Relaxed structures: MgGeP2

In MgGeP2, one Ge atom in 8 was replaced by Al, Sb or Bi. All runs used one cell of 32 atoms, in which the atoms and the lattice relaxed.

Al substituting for Ge in MgGeP2 (I-42d), 1 in 8, relaxed in r2SCAN (VASP):
{"group": "I-4", "cell": {"a": 8.155, "c": 21.197}, "sites": [["Al", "2a", 0, 0, 0], ["Ge", "2b", 0, 0, 0.5], ["Ge", "2c", 0, 0.5, 0.25], ["Ge", "2d", 0, 0.5, 0.75], ["Ge", "8g", 0.246, 0.25, 0.375], ["Mg", "4e", 0, 0, 0.247], ["Mg", "4f", 0, 0.5, 0.0017], ["Mg", "8g", 0.2464, 0.2515, 0.1243], ["P", "8g", 0.0136, 0.2618, 0.3108], ["P", "8g", 0.0138, 0.7652, 0.5626], ["P", "8g", 0.0159, 0.2671, 0.8137], ["P", "8g", 0.0185, 0.7631, 0.063]]}

Al substituting for Ge in MgGeP2 (I-42d), 1 in 8, relaxed in PBEsol (GPAW):
{"group": "I-4", "cell": {"a": 8.183, "c": 21.07}, "sites": [["Al", "2a", 0, 0, 0], ["Ge", "2b", 0, 0, 0.5], ["Ge", "2c", 0, 0.5, 0.25], ["Ge", "2d", 0, 0.5, 0.75], ["Ge", "8g", 0.2456, 0.2495, 0.3749], ["Mg", "4e", 0, 0, 0.2463], ["Mg", "4f", 0, 0.5, 0.0015], ["Mg", "8g", 0.2458, 0.2518, 0.124], ["P", "8g", 0.0129, 0.261, 0.3105], ["P", "8g", 0.0131, 0.7648, 0.5626], ["P", "8g", 0.0154, 0.2672, 0.814], ["P", "8g", 0.0187, 0.7628, 0.0627]]}

Al substituting for Ge in MgGeP2 (I-42d), 1 in 8, relaxed in LDA (CP2K):
{"group": "I-4", "cell": {"a": 8.1, "c": 20.99}, "sites": [["Al", "2a", 0, 0, 0], ["Ge", "2b", 0, 0, 0.5], ["Ge", "2c", 0, 0.5, 0.25], ["Ge", "2d", 0, 0.5, 0.75], ["Ge", "8g", 0.2453, 0.2494, 0.3748], ["Mg", "4e", 0, 0, 0.2464], ["Mg", "4f", 0, 0.5, 0.0017], ["Mg", "8g", 0.246, 0.2515, 0.1243], ["P", "8g", 0.014, 0.2622, 0.3105], ["P", "8g", 0.0144, 0.7661, 0.5626], ["P", "8g", 0.017, 0.2685, 0.8139], ["P", "8g", 0.0201, 0.7637, 0.0631]]}

Sb substituting for Ge in MgGeP2 (I-42d), 1 in 8, relaxed in r2SCAN (VASP):
{"group": "I-4", "cell": {"a": 8.172, "c": 21.545}, "sites": [["Ge", "2b", 0, 0, 0.5], ["Ge", "2c", 0, 0.5, 0.25], ["Ge", "2d", 0, 0.5, 0.75], ["Ge", "8g", 0.2411, 0.2446, 0.3724], ["Mg", "4e", 0, 0, 0.2435], ["Mg", "4f", 0, 0.5, 0.5022], ["Mg", "8g", 0.2459, 0.2463, 0.6275], ["P", "8g", 0.0127, 0.2585, 0.3079], ["P", "8g", 0.0149, 0.7671, 0.5628], ["P", "8g", 0.0164, 0.7419, 0.0693], ["P", "8g", 0.0176, 0.2692, 0.8141], ["Sb", "2a", 0, 0, 0]]}

Sb substituting for Ge in MgGeP2 (I-42d), 1 in 8, relaxed in PBEsol (GPAW):
{"group": "I-4", "cell": {"a": 8.191, "c": 21.427}, "sites": [["Ge", "2b", 0, 0, 0.5], ["Ge", "2c", 0, 0.5, 0.25], ["Ge", "2d", 0, 0.5, 0.75], ["Ge", "8g", 0.241, 0.2447, 0.3726], ["Mg", "4e", 0, 0, 0.2429], ["Mg", "4f", 0, 0.5, 0.5028], ["Mg", "8g", 0.246, 0.7538, 0.3725], ["P", "8g", 0.0124, 0.258, 0.3077], ["P", "8g", 0.0142, 0.767, 0.5629], ["P", "8g", 0.0158, 0.7422, 0.0688], ["P", "8g", 0.0171, 0.2691, 0.8144], ["Sb", "2a", 0, 0, 0]]}

Sb substituting for Ge in MgGeP2 (I-42d), 1 in 8, relaxed in LDA (CP2K):
{"group": "I-4", "cell": {"a": 8.117, "c": 21.311}, "sites": [["Ge", "2b", 0, 0, 0.5], ["Ge", "2c", 0, 0.5, 0.25], ["Ge", "2d", 0, 0.5, 0.75], ["Ge", "8g", 0.2397, 0.2445, 0.3725], ["Mg", "4e", 0, 0, 0.2425], ["Mg", "4f", 0, 0.5, 0.5031], ["Mg", "8g", 0.246, 0.2466, 0.6279], ["P", "8g", 0.0131, 0.2588, 0.3075], ["P", "8g", 0.0154, 0.7686, 0.563], ["P", "8g", 0.0171, 0.7413, 0.0694], ["P", "8g", 0.0194, 0.2707, 0.8144], ["Sb", "2a", 0, 0, 0]]}

Bi substituting for Ge in MgGeP2 (I-42d), 1 in 8, relaxed in r2SCAN (VASP):
{"group": "I-4", "cell": {"a": 8.177, "c": 21.658}, "sites": [["Bi", "2a", 0, 0, 0], ["Ge", "2b", 0, 0, 0.5], ["Ge", "2c", 0, 0.5, 0.25], ["Ge", "2d", 0, 0.5, 0.75], ["Ge", "8g", 0.2391, 0.2431, 0.3718], ["Mg", "4e", 0, 0, 0.2419], ["Mg", "4f", 0, 0.5, 0.5022], ["Mg", "8g", 0.2445, 0.2455, 0.6285], ["P", "8g", 0.0124, 0.2568, 0.3068], ["P", "8g", 0.0147, 0.7674, 0.5629], ["P", "8g", 0.0164, 0.7351, 0.0719], ["P", "8g", 0.0185, 0.2703, 0.8144]]}

Bi substituting for Ge in MgGeP2 (I-42d), 1 in 8, relaxed in PBEsol (GPAW):
{"group": "I-4", "cell": {"a": 8.193, "c": 21.551}, "sites": [["Bi", "2a", 0, 0, 0], ["Ge", "2b", 0, 0, 0.5], ["Ge", "2c", 0, 0.5, 0.25], ["Ge", "2d", 0, 0.5, 0.75], ["Ge", "8g", 0.2389, 0.2431, 0.3719], ["Mg", "4e", 0, 0, 0.241], ["Mg", "4f", 0, 0.5, 0.5029], ["Mg", "8g", 0.2443, 0.2451, 0.6286], ["P", "8g", 0.0122, 0.2561, 0.3065], ["P", "8g", 0.0142, 0.7672, 0.5629], ["P", "8g", 0.0154, 0.7351, 0.0716], ["P", "8g", 0.018, 0.2704, 0.8147]]}

Bi substituting for Ge in MgGeP2 (I-42d), 1 in 8, relaxed in LDA (CP2K):
{"group": "I-4", "cell": {"a": 8.122, "c": 21.415}, "sites": [["Bi", "2a", 0, 0, 0], ["Ge", "2b", 0, 0, 0.5], ["Ge", "2c", 0, 0.5, 0.25], ["Ge", "2d", 0, 0.5, 0.75], ["Ge", "8g", 0.2382, 0.2434, 0.3717], ["Mg", "4e", 0, 0, 0.2409], ["Mg", "4f", 0, 0.5, 0.5031], ["Mg", "8g", 0.2438, 0.2454, 0.6283], ["P", "8g", 0.0128, 0.2571, 0.3064], ["P", "8g", 0.0161, 0.7688, 0.5629], ["P", "8g", 0.0169, 0.7347, 0.0719], ["P", "8g", 0.0196, 0.2718, 0.8147]]}
